Relaxed structures: V2MoGe2

In V2MoGe2, a fraction x of the V atoms was replaced by Zr. Every composition used one cell of 10 atoms with 4 of these sites, and the atoms and the lattice relaxed.

V2MoGe2 (P4/mbm), relaxed in LDA (GPAW):
{"group": "P4/mbm", "cell": {"a": 6.542, "c": 3.223}, "sites": [["Ge", "4h", 0.137, 0.363, 0.5], ["Mo", "2b", 0, 0, 0.5], ["V", "4g", 0.1626, 0.6626, 0]]}

V2MoGe2 (P4/mbm), relaxed in TM (VASP):
{"group": "P4/mbm", "cell": {"a": 6.589, "c": 3.268}, "sites": [["Ge", "4h", 0.1355, 0.3645, 0.5], ["Mo", "2b", 0, 0, 0.5], ["V", "4g", 0.1642, 0.6642, 0]]}

ZrV3Mo2Ge4 (Amm2), relaxed in PBEsol (our DFT code):
{"group": "Amm2", "cell": {"a": 3.414, "b": 9.241, "c": 9.51}, "sites": [["Ge", "2b", 0.5, 0, 0.1382], ["Ge", "2b", 0.5, 0, 0.8776], ["Ge", "4e", 0.5, 0.1417, 0.4903], ["Mo", "4e", 0.5, 0.2494, 0.2467], ["V", "2a", 0, 0, 0.3305], ["V", "4d", 0, 0.1613, 0.0059], ["Zr", "2a", 0, 0, 0.668]]}

ZrVMoGe2 (Pmc21), relaxed in PBEsol (our DFT code):
{"group": "Pmc2_1", "cell": {"a": 3.561, "b": 6.632, "c": 6.717}, "sites": [["Ge", "2b", 0.5, 0.139, 0.861], ["Ge", "2b", 0.5, 0.4016, 0.1357], ["Mo", "2b", 0.5, 0.2477, 0.4932], ["V", "2a", 0, 0.4303, 0.8418], ["Zr", "2a", 0, 0.0836, 0.1683]]}

ZrVMoGe2 (Pmc21), relaxed in LDA (GPAW):
{"group": "Pmc2_1", "cell": {"a": 3.528, "b": 6.585, "c": 6.669}, "sites": [["Ge", "2b", 0.5, 0.1388, 0.8606], ["Ge", "2b", 0.5, 0.4022, 0.136], ["Mo", "2b", 0.5, 0.2475, 0.4931], ["V", "2a", 0, 0.4302, 0.8419], ["Zr", "2a", 0, 0.0838, 0.1684]]}

ZrVMoGe2 (Pmc21), relaxed in HSE06 (our DFT code):
{"group": "Pmc2_1", "cell": {"a": 3.584, "b": 6.622, "c": 6.738}, "sites": [["Ge", "2b", 0.5, 0.1412, 0.8602], ["Ge", "2b", 0.5, 0.4006, 0.1358], ["Mo", "2b", 0.5, 0.2488, 0.4911], ["V", "2a", 0, 0.4386, 0.8463], ["Zr", "2a", 0, 0.082, 0.1666]]}

Zr3VMo2Ge4 (Amm2), relaxed in PBEsol (our DFT code):
{"group": "Amm2", "cell": {"a": 3.694, "b": 9.645, "c": 9.355}, "sites": [["Ge", "2b", 0.5, 0, 0.3513], ["Ge", "2b", 0.5, 0, 0.6291], ["Ge", "4e", 0.5, 0.1286, 0.0115], ["Mo", "4e", 0.5, 0.2472, 0.7527], ["V", "2a", 0, 0, 0.168], ["Zr", "2a", 0, 0, 0.8332], ["Zr", "4d", 0, 0.1733, 0.495]]}

Zr3VMo2Ge4 (Amm2), relaxed in TM (VASP):
{"group": "Amm2", "cell": {"a": 3.701, "b": 9.677, "c": 9.394}, "sites": [["Ge", "2b", 0.5, 0, 0.3517], ["Ge", "2b", 0.5, 0, 0.6284], ["Ge", "4e", 0.5, 0.1277, 0.0119], ["Mo", "4e", 0.5, 0.2472, 0.7525], ["V", "2a", 0, 0, 0.1685], ["Zr", "2a", 0, 0, 0.8327], ["Zr", "4d", 0, 0.1735, 0.4949]]}

Zr2MoGe2 (P4/mbm), relaxed in LDA (GPAW):
{"group": "P4/mbm", "cell": {"a": 6.728, "c": 3.76}, "sites": [["Ge", "4h", 0.1323, 0.3677, 0.5], ["Mo", "2b", 0, 0, 0.5], ["Zr", "4g", 0.173, 0.673, 0]]}

Zr2MoGe2 (P4/mbm), relaxed in TM (VASP):
{"group": "P4/mbm", "cell": {"a": 6.795, "c": 3.817}, "sites": [["Ge", "4h", 0.1313, 0.3687, 0.5], ["Mo", "2b", 0, 0, 0.5], ["Zr", "4g", 0.1733, 0.6733, 0]]}
